Relaxed structures: CrV2CN2

Biaxial strain was applied to CrV2CN2 in the (001) plane. Positive strain is tensile. Indices refer to the conventional cell of the ordered crystal (I4/mmm). The atoms and the rest of the lattice relaxed, so that the only stress is the imposed one.

CrV2CN2 (Fmmm), spin-polarized, unstable to distortion according to a learned potential, relaxed in PBEsol:
{"group": "Fmmm", "cell": {"a": 4.065, "b": 4.068, "c": 12.346}, "sites": [["C", "4a", 0, 0, 0], ["Cr", "4b", 0, 0, 0.5], ["N", "8i", 0, 0, 0.3333], ["V", "8i", 0, 0, 0.1554]]}

CrV2CN2 (Fmmm), -1% biaxial strain in the (001) plane, spin-polarized, relaxed in PBEsol:
{"group": "Fmmm", "cell": {"a": 4.024, "b": 4.027, "c": 12.427}, "sites": [["C", "4a", 0, 0, 0], ["Cr", "4b", 0, 0, 0.5], ["N", "8i", 0, 0, 0.3331], ["V", "8i", 0, 0, 0.1545]]}

CrV2CN2 (Fmmm), -0.5% biaxial strain in the (001) plane, spin-polarized, relaxed in PBEsol:
{"group": "Fmmm", "cell": {"a": 4.044, "b": 4.047, "c": 12.384}, "sites": [["C", "4a", 0, 0, 0], ["Cr", "4b", 0, 0, 0.5], ["N", "8i", 0, 0, 0.3332], ["V", "8i", 0, 0, 0.155]]}

CrV2CN2 (Fmmm), +0.5% biaxial strain in the (001) plane, spin-polarized, relaxed in PBEsol:
{"group": "Fmmm", "cell": {"a": 4.085, "b": 4.088, "c": 12.313}, "sites": [["C", "4a", 0, 0, 0], ["Cr", "4b", 0, 0, 0.5], ["N", "8i", 0, 0, 0.3333], ["V", "8i", 0, 0, 0.1558]]}

CrV2CN2 (Fmmm), +1% biaxial strain in the (001) plane, spin-polarized, relaxed in PBEsol:
{"group": "Fmmm", "cell": {"a": 4.105, "b": 4.108, "c": 12.284}, "sites": [["C", "4a", 0, 0, 0], ["Cr", "4b", 0, 0, 0.5], ["N", "8i", 0, 0, 0.3334], ["V", "8i", 0, 0, 0.1561]]}

CrV2CN2 (Fmmm), +1% biaxial strain in the (001) plane, other dimensions held, spin-polarized, relaxed in PBEsol:
{"group": "Fmmm", "cell": {"a": 4.105, "b": 4.108, "c": 12.346}, "sites": [["C", "4a", 0, 0, 0], ["Cr", "4b", 0, 0, 0.5], ["N", "8i", 0, 0, 0.3335], ["V", "8i", 0, 0, 0.1556]]}
